Crystal record: Pb3Si3C4Ge2 (P3m1)

Pb3Si3C4Ge2 was built from Sn3Si3C4Ge2 (P3m1; itself made from SiC by substitution) by replacing Sn by Pb.

rev-vdW-DF2: plane-wave DFT (VASP), gave the structure

Computing times, on virtual CPUs of a shared server
Method | k-points | One run
rev-vdW-DF2 (VASP) | 11×11×2 | not given
r2SCAN (GPAW) | 11×11×2 | 4 min on 6 CPUs
One run is the wall time to compute the 12-atom cell from scratch, at fixed geometry with those k-points, plus any analysis of its bands, orbitals and charges, which differs between methods.

A machine-learned potential finds that this structure, once disturbed, distorts and gains at least 20 meV per atom. The density of states is a broadened average over interpolated bands, and can be 20% or more from the value at the Fermi level itself. The formation energy's elemental references include diamond-cubic C.

The crystal is trigonal, P3m1 (No. 156), with a = 3.411 Å, c = 21.196 Å. Its sites are C 1a (0, 0, 0.4069), 1b (1/3, 2/3, 0.6367), 1c (2/3, 1/3, 0.2553), 1c (2/3, 1/3, 0.5222); Si 1c (2/3, 1/3, 0.6130), 1a (0, 0, 0.4955), 1a (0, 0, 0.0172); Ge 1a (0, 0, 0.9012), 1b (1/3, 2/3, 0.0785); Pb 1b (1/3, 2/3, 0.7501), 1c (2/3, 1/3, 0.3613), 1b (1/3, 2/3, 0.2085).

In rev-vdW-DF2 it is unstable against its elements.

Property | rev-vdW-DF2
Formation energy (eV/atom) | 0.711
Volume per atom (Å³) | 17.79
Density of states within 0.4 eV of E_F (states/eV per atom) | 0.18

It has no band gap in rev-vdW-DF2.